Relaxed structures: WO3

Biaxial strain was applied to WO3 in the (001) plane. Positive strain is tensile. The atoms and the rest of the lattice relaxed, so that the only stress is the imposed one.

WO3 (Pm-3m), +1% biaxial strain in the (001) plane, relaxed in PBEsol (VASP):
{"group": "P4/mmm", "cell": {"a": 3.846, "c": 3.803}, "sites": [["O", "1b", 0, 0, 0.5], ["O", "2f", 0, 0.5, 0], ["W", "1a", 0, 0, 0]]}

WO3 (Pm-3m), +2% biaxial strain in the (001) plane, relaxed in PBEsol (VASP):
{"group": "P4/mmm", "cell": {"a": 3.884, "c": 3.798}, "sites": [["O", "1b", 0, 0, 0.5], ["O", "2f", 0, 0.5, 0], ["W", "1a", 0, 0, 0]]}

WO3 (Pm-3m), +3% biaxial strain in the (001) plane, relaxed in PBEsol (VASP):
{"group": "P4/mmm", "cell": {"a": 3.922, "c": 3.793}, "sites": [["O", "1b", 0, 0, 0.5], ["O", "2f", 0, 0.5, 0], ["W", "1a", 0, 0, 0]]}

WO3 (Pm-3m), +3% biaxial strain in the (001) plane, relaxed in PBE (GPAW):
{"group": "P4/mmm", "cell": {"a": 3.943, "c": 3.813}, "sites": [["O", "1b", 0, 0, 0.5], ["O", "2f", 0, 0.5, 0], ["W", "1a", 0, 0, 0]]}

WO3 (Pm-3m), +3% biaxial strain in the (001) plane, relaxed in LAK (VASP):
{"group": "P4/mmm", "cell": {"a": 3.934, "c": 3.803}, "sites": [["O", "1b", 0, 0, 0.5], ["O", "2f", 0, 0.5, 0], ["W", "1a", 0, 0, 0]]}

WO3 (Pm-3m), +3% biaxial strain in the (001) plane, other dimensions held, relaxed in PBEsol (VASP):
{"group": "P4/mmm", "cell": {"a": 3.922, "c": 3.808}, "sites": [["O", "1b", 0, 0, 0.5], ["O", "2f", 0, 0.5, 0], ["W", "1a", 0, 0, 0]]}

WO3 (Pm-3m), +3% biaxial strain in the (001) plane, other dimensions held, relaxed in PBE (GPAW):
{"group": "P4/mmm", "cell": {"a": 3.943, "c": 3.828}, "sites": [["O", "1b", 0, 0, 0.5], ["O", "2f", 0, 0.5, 0], ["W", "1a", 0, 0, 0]]}
